Relaxed structures: Cd4HgS4Se

Films of Cd4HgS4Se were cut with (010) or (100) faces. Each has the bulk's composition, and bare surfaces. Indices refer to the conventional cell of the ordered crystal (Imm2). On the tetragonal axes of the simpler crystal in which S and Se aren't told apart, (010) is of the type {100} and (100) is of the type {100}. The in-plane lattice was held at the bulk's, and all atoms relaxed.

Cd4HgS4Se (Imm2), relaxed in PBEsol:
{"group": "Imm2", "cell": {"a": 4.165, "b": 4.167, "c": 29.364}, "sites": [["Cd", "2a", 0, 0, 0.2047], ["Cd", "2a", 0, 0, 0.3998], ["Cd", "2a", 0, 0, 0.8024], ["Cd", "2a", 0, 0, 0.9973], ["Hg", "2a", 0, 0, 0.5958], ["S", "2b", 0, 0.5, 0.3511], ["S", "2b", 0, 0.5, 0.5459], ["S", "2b", 0, 0.5, 0.7536], ["S", "2b", 0, 0.5, 0.9486], ["Se", "2b", 0, 0.5, 0.1508]]}

Cd4HgS4Se (Imm2), relaxed in r2SCAN:
{"group": "Imm2", "cell": {"a": 4.203, "b": 4.204, "c": 29.627}, "sites": [["Cd", "2a", 0, 0, 0.2046], ["Cd", "2a", 0, 0, 0.3998], ["Cd", "2a", 0, 0, 0.8024], ["Cd", "2a", 0, 0, 0.9973], ["Hg", "2a", 0, 0, 0.5959], ["S", "2b", 0, 0.5, 0.3511], ["S", "2b", 0, 0.5, 0.5459], ["S", "2b", 0, 0.5, 0.7535], ["S", "2b", 0, 0.5, 0.9486], ["Se", "2b", 0, 0.5, 0.1509]]}

The (010) surface of Cd4HgS4Se (Imm2), 8.3 Å film, relaxed in HSE06:
40
Lattice="4.2068 0 0 0 29.6708 0 0 0 19.2504" pbc="T T F"
S 0 16.089 6.224
Se 0 4.388 6.268
S 0 22.355 6.301
S 0 10.31 6.356
S 0 28.128 6.399
Cd 2.103 14.986 6.935
Cd 2.103 21.19 6.854
Cd 2.103 9.179 6.984
Cd 2.103 26.988 7.003
Hg 2.103 3.146 7.132
Hg 0 17.655 8.158
Cd 0 5.904 8.403
Cd 0 11.758 8.412
Cd 0 23.694 8.431
Cd 0 29.573 8.452
S 2.103 13.194 8.649
Se 2.103 19.222 8.562
S 2.103 7.344 8.68
S 2.103 25.128 8.674
S 2.103 1.31 8.798
S 0 16.145 10.453
S 0 10.292 10.576
S 0 22.18 10.57
S 0 28.03 10.601
Se 0 4.387 10.689
Cd 2.103 8.859 10.82
Cd 2.103 14.738 10.798
Cd 2.103 20.739 10.848
Cd 2.103 26.594 10.838
Hg 2.103 2.82 11.092
Hg 0 17.981 12.118
Cd 0 12.153 12.247
Cd 0 0.151 12.316
Cd 0 24.014 12.267
Cd 0 6.355 12.396
S 2.103 7.52 12.949
S 2.103 13.293 12.851
S 2.103 25.145 12.894
S 2.103 1.254 13.027
Se 2.103 19.224 12.983

The (010) surface of Cd4HgS4Se (Imm2), 8.3 Å film, relaxed in PBEsol:
40
Lattice="4.1654 0 0 0 29.3636 0 0 0 19.2504" pbc="T T F"
S 0 15.925 6.24
Se 0 4.354 6.251
S 0 22.122 6.323
S 0 10.226 6.361
S 0 27.83 6.395
Cd 2.083 20.983 6.947
Cd 2.083 9.12 7.049
Cd 2.083 14.854 7.008
Cd 2.083 26.719 7.07
Hg 2.083 3.127 7.165
Hg 0 17.447 8.195
Cd 0 5.838 8.382
Cd 0 11.632 8.42
Cd 0 23.431 8.445
Cd 0 29.251 8.44
Se 2.083 19.015 8.619
S 2.083 7.261 8.686
S 2.083 13.052 8.686
S 2.083 24.852 8.701
S 2.083 1.282 8.799
S 0 10.17 10.55
S 0 15.964 10.451
Se 0 4.333 10.631
S 0 21.943 10.564
S 0 27.734 10.564
Cd 2.083 8.749 10.805
Cd 2.083 14.569 10.81
Cd 2.083 26.314 10.83
Cd 2.083 20.52 10.868
Hg 2.083 2.765 11.055
Hg 0 17.809 12.085
Cd 0 0.172 12.242
Cd 0 12.037 12.18
Cd 0 23.801 12.201
Cd 0 6.301 12.303
S 2.083 7.44 12.928
S 2.083 13.148 12.855
S 2.083 24.907 12.889
S 2.083 1.243 13.011
Se 2.083 19.035 12.999

The (010) surface of Cd4HgS4Se (Imm2), 8.3 Å film, relaxed in r2SCAN:
40
Lattice="4.2028 0 0 0 29.6264 0 0 0 19.2504" pbc="T T F"
Se 0 4.382 6.244
S 0 16.051 6.209
S 0 10.307 6.345
S 0 22.32 6.3
S 0 28.078 6.379
Cd 2.101 21.171 6.904
Cd 2.101 9.19 7.012
Cd 2.101 14.975 6.98
Cd 2.101 26.956 7.031
Hg 2.101 3.149 7.159
Hg 0 17.627 8.136
Cd 0 5.894 8.374
Cd 0 11.739 8.409
Cd 0 23.65 8.431
Cd 0 29.525 8.427
Se 2.101 19.191 8.596
S 2.101 7.329 8.681
S 2.101 13.168 8.677
S 2.101 25.08 8.687
S 2.101 1.294 8.809
S 0 16.107 10.441
S 0 10.267 10.564
S 0 22.142 10.57
S 0 27.981 10.574
Se 0 4.378 10.655
Cd 2.101 8.837 10.819
Cd 2.101 14.712 10.823
Cd 2.101 26.552 10.841
Cd 2.101 20.707 10.876
Hg 2.101 2.814 11.115
Hg 0 17.962 12.091
Cd 0 12.142 12.219
Cd 0 24.003 12.238
Cd 0 0.162 12.271
Cd 0 6.358 12.346
S 2.101 13.265 12.872
S 2.101 25.121 12.906
S 2.101 1.238 13.042
S 2.101 7.506 12.951
Se 2.101 19.196 13.007

The (100) surface of Cd4HgS4Se (Imm2), 8.3 Å film, relaxed in HSE06:
40
Lattice="29.6708 0 0 0 4.2065 0 0 0 19.2481" pbc="T T F"
S 7.608 0 6.224
Se 19.392 0 6.238
S 1.375 0 6.306
S 13.437 0 6.33
S 25.246 0 6.449
Hg 2.542 2.103 6.903
Cd 8.731 2.103 6.862
Cd 14.565 2.103 6.964
Cd 26.4 2.103 7.038
Cd 20.609 2.103 7.119
Cd 6.104 0 8.226
Hg 17.848 0 8.335
Cd 0.038 0 8.441
Cd 11.981 0 8.378
Cd 23.851 0 8.539
Se 4.541 2.103 8.57
S 10.539 2.103 8.584
S 16.386 2.103 8.673
S 28.27 2.103 8.694
S 22.412 2.103 8.818
S 7.577 0 10.431
S 1.551 0 10.575
S 13.434 0 10.554
Se 19.377 0 10.678
S 25.374 0 10.664
Cd 9.015 2.103 10.71
Cd 14.874 2.103 10.807
Hg 3.012 2.103 10.913
Cd 26.816 2.103 10.871
Cd 20.939 2.103 11.022
Cd 5.773 0 12.129
Cd 11.564 0 12.21
Hg 17.377 0 12.345
Cd 29.4 0 12.284
Cd 23.567 0 12.387
S 10.41 2.103 12.799
S 16.21 2.103 12.942
S 28.273 2.103 12.918
Se 4.557 2.103 13.01
S 22.444 2.103 13.024

The (100) surface of Cd4HgS4Se (Imm2), 8.3 Å film, relaxed in PBEsol:
40
Lattice="29.3636 0 0 0 4.1669 0 0 0 19.2481" pbc="T T F"
S 7.531 0 6.238
Se 19.194 0 6.236
S 1.356 0 6.309
S 13.285 0 6.346
S 24.981 0 6.445
Cd 8.622 2.083 6.943
Hg 2.507 2.083 6.963
Cd 14.384 2.083 7.044
Cd 26.107 2.083 7.101
Cd 20.374 2.083 7.173
Cd 6.061 0 8.242
Hg 17.671 0 8.335
Cd 0.051 0 8.438
Cd 11.865 0 8.395
Cd 23.611 0 8.526
Se 4.51 2.083 8.604
S 10.44 2.083 8.623
S 16.224 2.083 8.7
S 27.991 2.083 8.707
S 22.191 2.083 8.83
S 7.509 0 10.419
S 1.542 0 10.548
S 13.309 0 10.541
Se 19.192 0 10.645
S 25.122 0 10.626
Cd 8.929 2.083 10.722
Cd 14.733 2.083 10.81
Hg 2.989 2.083 10.913
Cd 26.547 2.083 10.853
Cd 20.743 2.083 11.006
Cd 5.692 0 12.075
Cd 11.425 0 12.147
Cd 29.066 0 12.204
Hg 17.188 0 12.285
Cd 23.304 0 12.305
S 10.299 2.083 12.803
S 16.038 2.083 12.94
S 27.967 2.083 12.902
Se 4.512 2.083 13.012
S 22.213 2.083 13.01

The (100) surface of Cd4HgS4Se (Imm2), 8.3 Å film, relaxed in r2SCAN:
40
Lattice="29.6264 0 0 0 4.2045 0 0 0 19.2481" pbc="T T F"
S 7.606 0 6.214
Se 19.377 0 6.217
S 1.372 0 6.289
S 13.412 0 6.326
S 25.204 0 6.432
Hg 2.531 2.102 6.943
Cd 8.709 2.102 6.899
Cd 14.522 2.102 7.003
Cd 26.343 2.102 7.065
Cd 20.562 2.102 7.154
Cd 6.103 0 8.215
Hg 17.819 0 8.304
Cd 0.042 0 8.424
Cd 11.968 0 8.38
Cd 23.817 0 8.525
Se 4.55 2.102 8.594
S 10.532 2.102 8.605
S 16.362 2.102 8.692
S 28.234 2.102 8.696
S 22.386 2.102 8.83
S 7.573 0 10.418
S 1.548 0 10.556
S 13.421 0 10.552
S 25.345 0 10.643
Se 19.363 0 10.654
Cd 9.004 2.102 10.724
Cd 14.856 2.102 10.825
Hg 3.005 2.102 10.944
Cd 26.782 2.102 10.868
Cd 20.916 2.102 11.033
Cd 5.749 0 12.095
Cd 11.53 0 12.184
Cd 29.335 0 12.245
Hg 17.345 0 12.305
Cd 23.523 0 12.35
S 10.39 2.102 12.816
S 28.225 2.102 12.922
Se 4.564 2.102 13.031
S 16.185 2.102 12.959
S 22.419 2.102 13.034
